Relaxed structures: CdSe

In CdSe, one Cd atom in 16 was replaced by Ti, Sn or Pb. All runs used one cell of 32 atoms, in which the atoms and the lattice relaxed.

CdSe (F-43m), relaxed in HSE03:
{"group": "F-43m", "cell": {"a": 6.15}, "sites": [["Cd", "4a", 0, 0, 0], ["Se", "4d", 0.25, 0.25, 0.75]]}

Ti substituting for Cd in CdSe (F-43m), 1 in 16, spin-polarized, relaxed in r2SCAN:
{"group": "I-43m", "cell": {"a": 12.254}, "sites": [["Cd", "6b", 0, 0, 0.5], ["Cd", "24g", 0.0005, 0.2496, 0.2496], ["Se", "8c", 0.1217, 0.1217, 0.1217], ["Se", "24g", 0.125, 0.3748, 0.3748], ["Ti", "2a", 0, 0, 0]]}

Ti substituting for Cd in CdSe (F-43m), 1 in 16, spin-polarized, relaxed in PBEsol:
{"group": "I-43m", "cell": {"a": 12.147}, "sites": [["Cd", "6b", 0, 0, 0.5], ["Cd", "24g", 0.0001, 0.2493, 0.2493], ["Se", "8c", 0.1198, 0.1198, 0.1198], ["Se", "24g", 0.1248, 0.3745, 0.3745], ["Ti", "2a", 0, 0, 0]]}

Ti substituting for Cd in CdSe (F-43m), 1 in 16, spin-polarized, relaxed in r2SCAN+rVV10:
{"group": "I-43m", "cell": {"a": 12.189}, "sites": [["Cd", "6b", 0, 0, 0.5], ["Cd", "24g", 0.0006, 0.2495, 0.2495], ["Se", "8c", 0.1217, 0.1217, 0.1217], ["Se", "24g", 0.1251, 0.3748, 0.3748], ["Ti", "2a", 0, 0, 0]]}

Ti substituting for Cd in CdSe (F-43m), 1 in 16, spin-polarized, relaxed in HSE06 (doubtful: the result may have an error that comes from the set-up or the analysis):
{"group": "I-43m", "cell": {"a": 12.275}, "sites": [["Cd", "6b", 0, 0, 0.5], ["Cd", "24g", 0.0011, 0.2497, 0.2497], ["Se", "8c", 0.1239, 0.1239, 0.1239], ["Se", "24g", 0.1249, 0.1249, 0.6253], ["Ti", "2a", 0, 0, 0]]}

Ti substituting for Cd in CdSe (F-43m), 1 in 16, spin-polarized, relaxed in HSE03 (doubtful: the result may have an error that comes from the set-up or the analysis):
{"group": "I-43m", "cell": {"a": 12.287}, "sites": [["Cd", "6b", 0, 0, 0.5], ["Cd", "24g", 0.0011, 0.2497, 0.2497], ["Se", "8c", 0.1237, 0.1237, 0.1237], ["Se", "24g", 0.1249, 0.1249, 0.6253], ["Ti", "2a", 0, 0, 0]]}

Sn substituting for Cd in CdSe (F-43m), 1 in 16, relaxed in r2SCAN:
{"group": "I-43m", "cell": {"a": 12.341}, "sites": [["Cd", "6b", 0, 0, 0.5], ["Cd", "24g", 0.0001, 0.2531, 0.7469], ["Se", "8c", 0.134, 0.134, 0.134], ["Se", "24g", 0.1234, 0.1234, 0.626], ["Sn", "2a", 0, 0, 0]]}

Sn substituting for Cd in CdSe (F-43m), 1 in 16, relaxed in PBEsol:
{"group": "I-43m", "cell": {"a": 12.237}, "sites": [["Cd", "6b", 0, 0, 0.5], ["Cd", "24g", 0.0003, 0.2531, 0.7469], ["Se", "8c", 0.1338, 0.1338, 0.1338], ["Se", "24g", 0.1235, 0.1235, 0.6259], ["Sn", "2a", 0, 0, 0]]}

Sn substituting for Cd in CdSe (F-43m), 1 in 16, relaxed in r2SCAN+rVV10:
{"group": "I-43m", "cell": {"a": 12.275}, "sites": [["Cd", "6b", 0, 0, 0.5], ["Cd", "24g", 0.0003, 0.2532, 0.7468], ["Se", "8c", 0.1341, 0.1341, 0.1341], ["Se", "24g", 0.1234, 0.1234, 0.626], ["Sn", "2a", 0, 0, 0]]}

Sn substituting for Cd in CdSe (F-43m), 1 in 16, relaxed in HSE06:
{"group": "I-43m", "cell": {"a": 12.363}, "sites": [["Cd", "6b", 0, 0, 0.5], ["Cd", "24g", 0.0001, 0.2531, 0.2531], ["Se", "8c", 0.134, 0.134, 0.134], ["Se", "24g", 0.1234, 0.1234, 0.626], ["Sn", "2a", 0, 0, 0]]}

Sn substituting for Cd in CdSe (F-43m), 1 in 16, relaxed in HSE03:
{"group": "I-43m", "cell": {"a": 12.375}, "sites": [["Cd", "6b", 0, 0, 0.5], ["Cd", "24g", 0, 0.2531, 0.2531], ["Se", "8c", 0.1338, 0.1338, 0.1338], ["Se", "24g", 0.1235, 0.1235, 0.626], ["Sn", "2a", 0, 0, 0]]}

Pb substituting for Cd in CdSe (F-43m), 1 in 16, relaxed in r2SCAN:
{"group": "I-43m", "cell": {"a": 12.352}, "sites": [["Cd", "6b", 0, 0, 0.5], ["Cd", "24g", 0.0001, 0.2536, 0.7464], ["Pb", "2a", 0, 0, 0], ["Se", "8c", 0.1363, 0.1363, 0.1363], ["Se", "24g", 0.1231, 0.1231, 0.6261]]}

Pb substituting for Cd in CdSe (F-43m), 1 in 16, relaxed in PBEsol:
{"group": "I-43m", "cell": {"a": 12.248}, "sites": [["Cd", "6b", 0, 0, 0.5], ["Cd", "24g", 0.0004, 0.2536, 0.7464], ["Pb", "2a", 0, 0, 0], ["Se", "8c", 0.1363, 0.1363, 0.1363], ["Se", "24g", 0.1232, 0.1232, 0.626]]}

Pb substituting for Cd in CdSe (F-43m), 1 in 16, relaxed in r2SCAN+rVV10:
{"group": "I-43m", "cell": {"a": 12.286}, "sites": [["Cd", "6b", 0, 0, 0.5], ["Cd", "24g", 0.0003, 0.2537, 0.7463], ["Pb", "2a", 0, 0, 0], ["Se", "8c", 0.1365, 0.1365, 0.1365], ["Se", "24g", 0.1231, 0.1231, 0.6261]]}

Pb substituting for Cd in CdSe (F-43m), 1 in 16, relaxed in HSE06:
{"group": "I-43m", "cell": {"a": 12.374}, "sites": [["Cd", "6b", 0, 0, 0.5], ["Cd", "24g", 0.0001, 0.2536, 0.2536], ["Pb", "2a", 0, 0, 0], ["Se", "8c", 0.1361, 0.1361, 0.1361], ["Se", "24g", 0.1232, 0.1232, 0.6261]]}

Pb substituting for Cd in CdSe (F-43m), 1 in 16, relaxed in HSE03:
{"group": "I-43m", "cell": {"a": 12.386}, "sites": [["Cd", "6b", 0, 0, 0.5], ["Cd", "24g", 0.0001, 0.2535, 0.2535], ["Pb", "2a", 0, 0, 0], ["Se", "8c", 0.136, 0.136, 0.136], ["Se", "24g", 0.1232, 0.1232, 0.6261]]}
